Relaxed structures: HfTiMoNi

One point defect at a time was put into HfTiMoNi: Ti vacancy; Ni vacancy; Hf vacancy. The perfect cell has 32 atoms. Its lattice was held, and the atoms relaxed.

A neutral Ti vacancy in HfTiMoNi (P4mm), 32-atom cell, relaxed in r2SCAN:
{"group": "I4mm", "cell": {"a": 9.042, "c": 12.376}, "sites": [["Hf", "2a", 0, 0, 0.4946], ["Hf", "2a", 0, 0, 0.9828], ["Hf", "4b", 0, 0.5, 0.4985], ["Hf", "8c", 0.2476, 0.2476, 0.502], ["Mo", "8d", 0, 0.2413, 0.6439], ["Mo", "8d", 0, 0.2518, 0.1324], ["Ni", "8d", 0, 0.2456, 0.3735], ["Ni", "8d", 0, 0.2634, 0.8761], ["Ti", "2a", 0, 0, 0.2456], ["Ti", "4b", 0, 0.5, 0.2489], ["Ti", "8c", 0.2464, 0.2464, 0.2554]]}

A neutral Ti vacancy in HfTiMoNi (P4mm), 32-atom cell, relaxed in PBEsol:
{"group": "I4mm", "cell": {"a": 8.977, "c": 12.27}, "sites": [["Hf", "2a", 0, 0, 0.4968], ["Hf", "2a", 0, 0, 0.9828], ["Hf", "4b", 0, 0.5, 0.4988], ["Hf", "8c", 0.2476, 0.2476, 0.5016], ["Mo", "8d", 0, 0.2429, 0.6444], ["Mo", "8d", 0, 0.2514, 0.1324], ["Ni", "8d", 0, 0.2453, 0.3731], ["Ni", "8d", 0, 0.2612, 0.8756], ["Ti", "2a", 0, 0, 0.2467], ["Ti", "4b", 0, 0.5, 0.2495], ["Ti", "8c", 0.2468, 0.2468, 0.255]]}

A neutral Ni vacancy in HfTiMoNi (P4mm), 32-atom cell, relaxed in r2SCAN:
{"group": "I4mm", "cell": {"a": 9.042, "c": 12.376}, "sites": [["Hf", "8d", 0, 0.2471, 0.999], ["Hf", "8d", 0, 0.2506, 0.5005], ["Mo", "2a", 0, 0, 0.1383], ["Mo", "2a", 0, 0, 0.6355], ["Mo", "4b", 0, 0.5, 0.1349], ["Mo", "8c", 0.2496, 0.2496, 0.1365], ["Ni", "2a", 0, 0, 0.3755], ["Ni", "4b", 0, 0.5, 0.3748], ["Ni", "8c", 0.2463, 0.2463, 0.3752], ["Ti", "8d", 0, 0.2506, 0.752], ["Ti", "8d", 0, 0.2508, 0.252]]}

A neutral Ni vacancy in HfTiMoNi (P4mm), 32-atom cell, relaxed in PBEsol:
{"group": "I4mm", "cell": {"a": 8.977, "c": 12.27}, "sites": [["Hf", "8d", 0, 0.247, 0.9989], ["Hf", "8d", 0, 0.2507, 0.5005], ["Mo", "2a", 0, 0, 0.1387], ["Mo", "2a", 0, 0, 0.6353], ["Mo", "4b", 0, 0.5, 0.1352], ["Mo", "8c", 0.2496, 0.2496, 0.1365], ["Ni", "2a", 0, 0, 0.3752], ["Ni", "4b", 0, 0.5, 0.3745], ["Ni", "8c", 0.2467, 0.2467, 0.3747], ["Ti", "8d", 0, 0.2497, 0.7525], ["Ti", "8d", 0, 0.2508, 0.2521]]}

A neutral Hf vacancy in HfTiMoNi (P4mm), 32-atom cell, relaxed in r2SCAN:
{"group": "I4mm", "cell": {"a": 9.042, "c": 12.376}, "sites": [["Hf", "2a", 0, 0, 0.5057], ["Hf", "4b", 0, 0.5, 0.0038], ["Hf", "8c", 0.2447, 0.2447, 0.9965], ["Mo", "8d", 0, 0.2396, 0.1334], ["Mo", "8d", 0, 0.2521, 0.6371], ["Ni", "8d", 0, 0.2467, 0.3757], ["Ni", "8d", 0, 0.2649, 0.8706], ["Ti", "2a", 0, 0, 0.2601], ["Ti", "2a", 0, 0, 0.7635], ["Ti", "4b", 0, 0.5, 0.2554], ["Ti", "8c", 0.2466, 0.2466, 0.2507]]}

A neutral Hf vacancy in HfTiMoNi (P4mm), 32-atom cell, relaxed in PBEsol:
{"group": "I4mm", "cell": {"a": 8.977, "c": 12.27}, "sites": [["Hf", "2a", 0, 0, 0.5046], ["Hf", "4b", 0, 0.5, 0.0028], ["Hf", "8c", 0.2444, 0.2444, 0.9973], ["Mo", "8d", 0, 0.2417, 0.134], ["Mo", "8d", 0, 0.2515, 0.637], ["Ni", "8d", 0, 0.2464, 0.3755], ["Ni", "8d", 0, 0.2615, 0.8708], ["Ti", "2a", 0, 0, 0.2577], ["Ti", "2a", 0, 0, 0.7638], ["Ti", "4b", 0, 0.5, 0.2545], ["Ti", "8c", 0.2469, 0.2469, 0.2513]]}
